Relaxed structures: ZrW2

One point defect at a time was put into strained ZrW2: Zr vacancy; W-on-Zr antisite; W vacancy. The perfect cell has 24 atoms. Its lattice was held, and the atoms relaxed.

ZrW2 (I41/amd), under -2.4% of biaxial strain in the (001) plane, relaxed in PBE (VASP):
{"group": "I4_1/amd", "origin": 2, "cell": {"a": 5.283, "c": 7.856}, "sites": [["W", "8c", 0, 0, 0], ["Zr", "4b", 0, 0.25, 0.375]]}

A neutral Zr vacancy in ZrW2 (I41/amd), under -2.4% of biaxial strain in the (001) plane, 24-atom cell, relaxed in PBE (VASP):
{"group": "I-42m", "cell": {"a": 7.472, "c": 15.711}, "sites": [["W", "8i", 0.125, 0.125, 0.8118], ["W", "8i", 0.1251, 0.1251, 0.3136], ["W", "16j", 0.1242, 0.3737, 0.9375], ["Zr", "2b", 0, 0, 0.5], ["Zr", "4d", 0, 0.5, 0.25], ["Zr", "8i", 0.2475, 0.2475, 0.1244]]}

A neutral W-on-Zr antisite in ZrW2 (I41/amd), under -2.4% of biaxial strain in the (001) plane, 24-atom cell, relaxed in PBE (VASP):
{"group": "I-42m", "cell": {"a": 7.472, "c": 15.711}, "sites": [["W", "2a", 0, 0, 0], ["W", "8i", 0.1242, 0.1242, 0.8132], ["W", "8i", 0.1258, 0.1258, 0.3129], ["W", "16j", 0.1232, 0.3725, 0.9382], ["Zr", "2b", 0, 0, 0.5], ["Zr", "4d", 0, 0.5, 0.25], ["Zr", "8i", 0.2496, 0.2496, 0.1245]]}

A neutral W vacancy in ZrW2 (I41/amd), under -2.4% of biaxial strain in the (001) plane, 24-atom cell, relaxed in PBE (VASP):
{"group": "C2/m", "cell": {"a": 10.566, "b": 10.566, "c": 9.467, "beta": 123.92}, "sites": [["W", "2a", 0, 0, 0], ["W", "4f", 0.25, 0.25, 0.5], ["W", "4h", 0, 0.2509, 0.5], ["W", "4i", 0.2402, 0.5, 0.0001], ["W", "8j", 0.002, 0.377, 0.2445], ["W", "8j", 0.0028, 0.1254, 0.7522], ["Zr", "4i", 0.1812, 0, 0.6163], ["Zr", "4i", 0.1863, 0.5, 0.6278], ["Zr", "8j", 0.1909, 0.2448, 0.1273]]}
